Relaxed structures: MnS

In MnS, one Mn atom in 14 was replaced by Fe, Cu or Sb. All runs used one cell of 28 atoms, in which the atoms and the lattice relaxed.

Fe substituting for Mn in MnS (R-3m), 1 in 14, spin-polarized, relaxed in PBEsol (GPAW):
{"group": "R-3", "cell": {"a": 9.415, "c": 17.328}, "sites": [["Fe", "3a", 0, 0, 0], ["Mn", "3b", 0, 0, 0.5], ["Mn", "18f", 0.0444, 0.2398, 0.1715], ["Mn", "18f", 0.0509, 0.2441, 0.6665], ["S", "6c", 0, 0, 0.2518], ["S", "18f", 0.0455, 0.2378, 0.4166], ["S", "18f", 0.0458, 0.2305, 0.9163]]}

Cu substituting for Mn in MnS (R-3m), 1 in 14, spin-polarized, relaxed in PBEsol (GPAW):
{"group": "R-3", "cell": {"a": 9.429, "c": 17.237}, "sites": [["Cu", "3a", 0, 0, 0], ["Mn", "3b", 0, 0, 0.5], ["Mn", "18f", 0.0416, 0.2405, 0.1715], ["Mn", "18f", 0.0519, 0.2435, 0.6666], ["S", "6c", 0, 0, 0.2516], ["S", "18f", 0.0452, 0.2317, 0.916], ["S", "18f", 0.0472, 0.2385, 0.4166]]}

Sb substituting for Mn in MnS (R-3m), 1 in 14, spin-polarized, relaxed in PBEsol (GPAW):
{"group": "R-3", "cell": {"a": 9.513, "c": 17.556}, "sites": [["Mn", "3b", 0, 0, 0.5], ["Mn", "18f", 0.0405, 0.2328, 0.6658], ["Mn", "18f", 0.0608, 0.2411, 0.1677], ["S", "6c", 0, 0, 0.2499], ["S", "18f", 0.0419, 0.2358, 0.4163], ["S", "18f", 0.0538, 0.2521, 0.9137], ["Sb", "3a", 0, 0, 0]]}
